Relaxed structures: In2AlP2As

Films of In2AlP2As were cut with (010) or (100) faces. Each has the bulk's composition, and bare surfaces. Indices refer to the conventional cell of the ordered crystal (Imm2). The in-plane lattice was held at the bulk's, and all atoms relaxed.

In2AlP2As (Imm2), relaxed in PBE (GPAW):
{"group": "Imm2", "cell": {"a": 4.158, "b": 12.41, "c": 5.874}, "sites": [["Al", "2a", 0, 0, 0.9885], ["As", "2b", 0, 0.5, 0.7239], ["In", "4d", 0, 0.3322, 0.006], ["P", "4d", 0, 0.1594, 0.7628]]}

The (010) surface of In2AlP2As (Imm2), 12.4 Å film, relaxed in PBE (GPAW):
12
Lattice="4.162 0 0 0 5.8727 0 0 0 23.3783" pbc="T T F"
P 2.081 1.634 6.396
In 0 0.333 6.989
Al 2.081 2.758 8.488
As 0 4.143 8.614
P 2.081 1.463 10.522
In 0 5.818 10.719
In 2.081 2.882 12.66
P 0 4.399 12.856
As 2.081 1.206 14.765
Al 0 5.695 14.89
In 2.081 3.27 16.389
P 0 4.571 16.982

The (100) surface of In2AlP2As (Imm2), 8.3 Å film, relaxed in PBE (GPAW):
24
Lattice="5.8727 0 0 0 12.4014 0 0 0 19.242" pbc="T T F"
As 1.298 0 6.215
P 1.529 4.274 6.279
P 1.529 8.127 6.279
In 2.689 2.116 6.951
Al 2.616 6.201 7.039
In 2.689 10.286 6.951
Al 0.087 0 8.398
In 0.18 4.127 8.47
In 0.18 8.274 8.47
P 4.619 1.978 8.603
P 4.619 10.423 8.603
As 4.393 6.201 8.723
As 1.456 0 10.519
P 1.683 4.223 10.639
P 1.683 8.179 10.639
In 3.117 2.074 10.772
Al 3.023 6.201 10.844
In 3.117 10.328 10.772
Al 5.552 0 12.203
In 5.626 4.085 12.291
In 5.626 8.316 12.291
P 4.465 1.926 12.964
As 4.234 6.201 13.027
P 4.465 10.475 12.964
